Crystal record: AgPdSn (I4/mmm)

AgPdSn was derived from AgAuSn (I4/mmm; itself made from CuAuSn by substitution) by replacing Au by Pd.

Method
Structure relaxed by PBEsol in a DFT program. Relaxed separately: the machine-learned potential PET-OMat-S and r2SCAN.

Computing times, on virtual CPUs of a shared Intel Xeon (Granite Rapids) server
Method | k-points | One run
PBEsol | 9×9×9 | 53 s on 1 CPU
r2SCAN | 9×9×9 | 1.8 min on 1 CPU
PET-OMat-S | n/a | under 1 s on 1 CPU
One run is the wall time to compute the 6-atom cell from scratch, at fixed geometry with those k-points, plus any analysis of its bands, orbitals and charges, which differs between methods.

The density of states is a broadened average over interpolated bands, and can be 20% or more from the value at the Fermi level itself.

Structure
The crystal is tetragonal (I4/mmm). Its primitive cell in fractional coordinates:
a, b, c = 3.884, 3.884, 7.738 Å; α, β, γ = 104.54°, 75.46°, 90°
Ag 0 0.5 0
Ag 0.5 0 0
Sn 0.6741 0.3259 0.6517
Sn 0.3259 0.6741 0.3483
Pd 0.8608 0.1392 0.2784
Pd 0.1392 0.8608 0.7216

Properties
Property | Method and value
Formation energy (eV/atom) | PBEsol gives −0.289, PET-OMat-S gives −0.266, r2SCAN gives −0.233
Volume per atom (Å³) | PBEsol gives 18.19, PET-OMat-S gives 19.28, r2SCAN gives 18.68
Bulk modulus (GPa) | PBEsol gives 120, PET-OMat-S gives 91
Density of states at E_F (states/eV per atom) | PBEsol gives 0.34, r2SCAN gives 0.32
Shear modulus (GPa) | PBEsol gives 33, PET-OMat-S gives 28
Debye temperature from elasticity (K) | PBEsol gives 231, PET-OMat-S gives 213
Highest phonon at Γ (cm⁻¹) | PBEsol gives 189, PET-OMat-S gives 177

It has no band gap in PBEsol.

Stability
At 0 K, PBEsol finds no imaginary vibration at the zone centre, though PET-OMat-S finds it unstable, with imaginary vibration in a supercell of 24 atoms (down to 41i cm⁻¹).